Relaxed structures: MgCdSi2As4

The Si and Cd atoms of MgCdSi2As4 were arranged in different patterns on the sites that they share. All patterns used one cell of 16 atoms with 6 of these sites, and the atoms and the lattice relaxed.

MgCdSi2As4 (I-4), relaxed in r2SCAN (VASP):
{"group": "I-4", "cell": {"a": 5.912, "c": 10.825}, "sites": [["As", "8g", 0.2115, 0.2538, 0.1228], ["Cd", "2d", 0, 0.5, 0.75], ["Mg", "2b", 0, 0, 0.5], ["Si", "2a", 0, 0, 0], ["Si", "2c", 0, 0.5, 0.25]]}

MgCdSi2As4 (Fmm2), relaxed in r2SCAN (VASP):
{"group": "Fmm2", "cell": {"a": 7.85, "b": 7.851, "c": 12.257}, "sites": [["As", "8c", 0, 0.245, 0.8621], ["As", "8d", 0.2449, 0, 0.1379], ["Cd", "4a", 0, 0, 0.5], ["Mg", "4a", 0, 0, 0], ["Si", "8b", 0.25, 0.25, 0.25]]}

MgCdSi2As4 (Fmm2), relaxed in PBEsol (VASP):
{"group": "Fmm2", "cell": {"a": 7.845, "b": 7.849, "c": 12.235}, "sites": [["As", "8c", 0, 0.246, 0.8628], ["As", "8d", 0.2461, 0, 0.1373], ["Cd", "4a", 0, 0, 0.4999], ["Mg", "4a", 0, 0, 0], ["Si", "8b", 0.25, 0.25, 0.25]]}

MgCdSi2As4 (Ama2), relaxed in PBEsol (VASP):
{"group": "Ama2", "cell": {"a": 8.29, "b": 8.299, "c": 11.153}, "sites": [["As", "4b", 0.25, 0.0238, 0.3773], ["As", "4b", 0.25, 0.4951, 0.3696], ["As", "8c", 0.0183, 0.2619, 0.1251], ["Cd", "4a", 0, 0, 0.9987], ["Mg", "4b", 0.25, 0.2496, 0.7468], ["Si", "4a", 0, 0, 0.5064], ["Si", "4b", 0.25, 0.2739, 0.2509]]}

MgCdSi2As4 (Aem2), relaxed in PBEsol (VASP):
{"group": "Aem2", "cell": {"a": 8.319, "b": 8.184, "c": 11.169}, "sites": [["As", "4c", 0.0028, 0.25, 0.1147], ["As", "4c", 0.4666, 0.25, 0.1443], ["As", "8d", 0.2338, 0.0155, 0.3735], ["Cd", "4b", 0.5, 0, 0.005], ["Mg", "4c", 0.26, 0.25, 0.7482], ["Si", "4a", 0, 0, 0.4907], ["Si", "4c", 0.2294, 0.25, 0.25]]}
